Relaxed structures: Ti2Sn3S6Se4

Sheets with different numbers of layers were taken from layered Ti2Sn3S6Se4, stacked as in the bulk. Each sheet stands free in vacuum, and its atoms and in-plane lattice relaxed.

Ti2Sn3S6Se4 (C2/m), relaxed in r2SCAN+D3(BJ) (VASP):
{"group": "C2/m", "cell": {"a": 13.499, "b": 3.631, "c": 14.098, "beta": 92.46}, "sites": [["S", "4i", 0.1347, 0.5, 0.9795], ["S", "4i", 0.1707, 0, 0.416], ["S", "4i", 0.2293, 0, 0.7861], ["Se", "4i", 0.0271, 0, 0.1854], ["Se", "4i", 0.0601, 0.5, 0.6265], ["Sn", "2a", 0, 0, 0], ["Sn", "4i", 0.1981, 0, 0.6001], ["Ti", "4i", 0.1153, 0.5, 0.8116]]}

Ti2Sn3S6Se4 (C2/m), relaxed in vdW-DF-cx (SIESTA):
{"group": "C2/m", "cell": {"a": 13.643, "b": 3.621, "c": 14.174, "beta": 93.5}, "sites": [["S", "4i", 0.1401, 0.5, 0.9796], ["S", "4i", 0.165, 0, 0.4162], ["S", "4i", 0.2375, 0, 0.79], ["Se", "4i", 0.022, 0, 0.1888], ["Se", "4i", 0.0598, 0.5, 0.6319], ["Sn", "2a", 0, 0, 0], ["Sn", "4i", 0.2021, 0, 0.6023], ["Ti", "4i", 0.1247, 0.5, 0.8153]]}

A sheet of Ti2Sn3S6Se4 (C2/m), 1 layer, relaxed in rVV10 (our DFT code):
15
Lattice="3.6552 0.0001 0 -1.8247 16.2504 0 0 0 16.2256" pbc="T T F"
S 0.002 4.318 6.425
S 1.827 1.155 6.511
S 1.829 7.632 6.582
Se 0.003 11.141 6.709
Se 1.829 13.898 6.816
Ti 1.83 3.218 7.577
Sn 0.001 6.493 8.024
Sn 0 0 8.113
Sn 1.829 9.758 8.202
Ti 0.001 13.033 8.648
Se 0.002 2.352 9.41
Se 1.828 5.11 9.517
S 0.001 8.619 9.643
S 0.003 15.096 9.715
S 1.829 11.933 9.8

A sheet of Ti2Sn3S6Se4 (C2/m), 1 layer, relaxed in r2SCAN+D3(BJ) (VASP):
15
Lattice="3.6288 -0.0003 0 -1.8136 15.882 0 0 0 16.2256" pbc="T T F"
S 1.815 1.114 6.635
Se 0 10.731 6.56
S 0 4.166 6.682
S 1.816 7.349 6.662
Se 1.815 13.69 6.653
Ti 1.815 3.131 7.895
Sn 0 0 8.113
Sn 1.814 9.534 8.064
Sn 0.001 6.347 8.161
Ti 0.001 12.751 8.33
S 1.815 11.715 9.544
Se 0 2.192 9.572
S 0 8.533 9.564
S 0 14.768 9.59
Se 1.815 5.15 9.665

A sheet of Ti2Sn3S6Se4 (C2/m), 1 layer, relaxed in vdW-DF-cx (SIESTA):
15
Lattice="3.6073 -0.0002 0 -1.8021 16.0791 0 0 0 16.2256" pbc="T T F"
S 0 4.255 6.522
S 1.803 1.173 6.552
S 1.804 7.521 6.588
Se 0.003 10.981 6.622
Se 1.806 13.791 6.723
Ti 1.804 3.186 7.715
Sn 0 0 8.113
Sn 0 6.421 8.075
Sn 1.805 9.658 8.151
Ti 0.001 12.893 8.51
Se -0.001 2.288 9.503
Se 1.803 5.098 9.604
S 0.001 8.558 9.638
S 1.805 11.823 9.704
S 0.002 14.906 9.674

A sheet of Ti2Sn3S6Se4 (C2/m), 2 layers, relaxed in rVV10 (our DFT code):
30
Lattice="3.6579 0 0 -1.8266 16.2738 0 0 0 22.2299" pbc="T T F"
S 1.83 1.172 6.506
S 0.002 4.315 6.455
S 1.831 7.626 6.569
Se 0.003 11.153 6.659
Se 1.831 13.927 6.764
Ti 1.831 3.216 7.614
Sn 0.002 6.5 8.026
Sn 0.001 0 8.086
Sn 1.831 9.773 8.154
Ti -0.001 13.043 8.588
Se 0.002 2.331 9.429
Se 1.83 5.146 9.538
S 0.002 8.652 9.612
S 0.003 15.102 9.665
S 1.83 11.956 9.753
S 1.831 1.05 12.477
S 0.001 4.354 12.618
S 1.831 14.177 12.565
Se 1.831 7.859 12.692
Se 0.001 10.674 12.801
Ti -1.822 16.237 13.642
Sn 1.83 3.233 14.076
Sn 0.002 13.006 14.144
Sn 0.001 6.505 14.204
Ti 1.83 9.79 14.616
Se 0.003 15.353 15.466
Se 0 1.853 15.571
S 1.83 5.38 15.661
S 1.831 11.834 15.724
S 0.001 8.691 15.775

A sheet of Ti2Sn3S6Se4 (C2/m), 2 layers, relaxed in r2SCAN+D3(BJ) (VASP):
30
Lattice="3.6295 -0.0009 0 -1.8165 15.8846 0 0 0 22.2299" pbc="T T F"
S 1.82 1.085 6.634
S 1.815 7.338 6.629
Se 0 10.732 6.563
S -0.005 4.135 6.66
Se 1.816 13.667 6.675
Ti 1.787 3.107 7.888
Sn 1.815 9.518 8.046
Sn 0.001 6.323 8.118
Sn -1.812 15.864 8.115
Ti -0.001 12.736 8.361
S -0.001 8.505 9.534
Se 0.004 2.173 9.566
Se 1.816 5.137 9.63
S 1.815 11.689 9.559
S 0 14.755 9.604
Se 1.813 7.556 12.6
S 1.813 13.823 12.626
S 1.815 1.005 12.671
S 0 4.189 12.696
Se -0.004 10.521 12.664
Ti 1.813 15.843 13.869
Sn -0.002 6.372 14.112
Sn -0.004 12.715 14.115
Sn 1.815 3.175 14.183
Ti 1.843 9.587 14.342
S 1.814 5.356 15.601
S 0.004 8.559 15.57
S 1.809 11.608 15.596
Se -0.003 14.911 15.555
Se -0.001 1.962 15.667

A sheet of Ti2Sn3S6Se4 (C2/m), 2 layers, relaxed in vdW-DF-cx (SIESTA):
30
Lattice="3.6103 -0.0002 0 -1.8039 16.099 0 0 0 22.2299" pbc="T T F"
S 0.004 4.259 6.527
S 1.808 1.184 6.569
S 1.81 7.543 6.565
Se 0.006 11.023 6.614
Se 1.81 13.829 6.732
Ti 1.808 3.195 7.731
Sn 0.003 0.013 8.133
Sn 0.004 6.441 8.051
Sn 1.81 9.686 8.128
Ti 0.004 12.919 8.515
Se 0.003 2.304 9.52
Se 1.809 5.135 9.597
S 0.004 8.583 9.612
S 1.809 11.849 9.706
S 0.005 14.93 9.686
S 1.803 1.017 12.524
S 1.804 14.035 12.543
S -0.002 4.283 12.618
Se 1.804 7.731 12.633
Se -0.001 10.562 12.71
Ti 1.805 16.046 13.715
Sn 1.802 3.18 14.102
Sn -0.001 12.852 14.097
Sn -0.002 6.425 14.179
Ti 1.804 9.671 14.499
Se -0.002 15.136 15.498
Se -0.004 1.843 15.616
S 1.803 5.322 15.665
S -0.001 8.607 15.703
S 1.804 11.682 15.661
